Trigonal Hf2Ni4ZnGa from first principles

This crystal was built from Hf2Ni4ZnGa (P-3m1) by rearranging the Zn and Ga atoms into a pattern of space group P-31m.

r2SCAN: meta-GGA DFT (VASP), gave the structure
PET-OMat-S: machine-learned potential, relaxed for itself

Computing times, on virtual CPUs of a shared Intel Xeon server
Method | k-points | One run
r2SCAN (VASP) | 6×6×4 | 7.2 min on 16 CPUs
PET-OMat-S | n/a | under 1 s on 1 CPU
One run is the wall time to compute the 24-atom cell from scratch, at fixed geometry with those k-points, plus any analysis of its bands, orbitals and charges, which differs between methods.

The properties listed below are for a state with no moment on Ni. The density of states is a broadened average over interpolated bands, and can be 20% or more from the value at the Fermi level itself. The k-mesh alone can make changes of about 3% in the density of states, so its trend here is hardly resolved.

Formation energy (eV/atom): r2SCAN gives −0.530, PET-OMat-S gives −0.520
Volume per atom (Å³): r2SCAN gives 14.02, PET-OMat-S gives 14.37
Bulk modulus (GPa): PET-OMat-S gives 158
Density of states within 0.4 eV of E_F (states/eV per atom): r2SCAN gives 0.56

It has no band gap in r2SCAN. r2SCAN in the program GPAW has no result, as it didn't converge within the allowed steps. PBEsol in the program GPAW has no result, as it didn't converge within the allowed steps.

At 0 K, PET-OMat-S finds no imaginary vibration at the zone centre.

The crystal is trigonal, P-31m (No. 162), with a = 6.997 Å, c = 7.935 Å. Its sites are Ni 6k (0, 0.3343, 0.586), 6k (0, 0.6674, 0.087); Zn 2c (1/3, 2/3, 0), 1b (0, 0, 1/2); Ga 1a (0, 0, 0), 2d (1/3, 2/3, 1/2); Hf 6k (0, 0.3329, 0.249).